Relaxed structures: WTi3C4

Biaxial strain was applied to WTi3C4 in the (0001) plane. Positive strain is tensile. Indices refer to the conventional cell of the ordered crystal (R-3m). On the cubic axes of the simpler crystal in which Ti and W aren't told apart, (0001) is of the type {111}. The atoms and the rest of the lattice relaxed, so that the only stress is the imposed one.

WTi3C4 (R-3m), -2% biaxial strain in the (0001) plane, relaxed in PBEsol (VASP):
{"group": "R-3m", "cell": {"a": 2.979, "c": 30.313}, "sites": [["C", "6c", 0, 0, 0.1251], ["C", "6c", 0, 0, 0.3755], ["Ti", "3b", 0, 0, 0.5], ["Ti", "6c", 0, 0, 0.249], ["W", "3a", 0, 0, 0]]}

WTi3C4 (R-3m), -1% biaxial strain in the (0001) plane, relaxed in PBEsol (VASP):
{"group": "R-3m", "cell": {"a": 3.009, "c": 30.118}, "sites": [["C", "6c", 0, 0, 0.1251], ["C", "6c", 0, 0, 0.3753], ["Ti", "3b", 0, 0, 0.5], ["Ti", "6c", 0, 0, 0.2491], ["W", "3a", 0, 0, 0]]}

WTi3C4 (R-3m), +1% biaxial strain in the (0001) plane, relaxed in PBEsol (VASP):
{"group": "R-3m", "cell": {"a": 3.07, "c": 29.737}, "sites": [["C", "6c", 0, 0, 0.125], ["C", "6c", 0, 0, 0.3751], ["Ti", "3b", 0, 0, 0.5], ["Ti", "6c", 0, 0, 0.2493], ["W", "3a", 0, 0, 0]]}

WTi3C4 (R-3m), +2% biaxial strain in the (0001) plane, relaxed in PBEsol (VASP):
{"group": "R-3m", "cell": {"a": 3.1, "c": 29.549}, "sites": [["C", "6c", 0, 0, 0.125], ["C", "6c", 0, 0, 0.375], ["Ti", "3b", 0, 0, 0.5], ["Ti", "6c", 0, 0, 0.2494], ["W", "3a", 0, 0, 0]]}

WTi3C4 (R-3m), +2% biaxial strain in the (0001) plane, other dimensions held, relaxed in PBEsol (VASP):
{"group": "R-3m", "cell": {"a": 3.1, "c": 29.926}, "sites": [["C", "6c", 0, 0, 0.125], ["C", "6c", 0, 0, 0.3749], ["Ti", "3b", 0, 0, 0.5], ["Ti", "6c", 0, 0, 0.2494], ["W", "3a", 0, 0, 0]]}
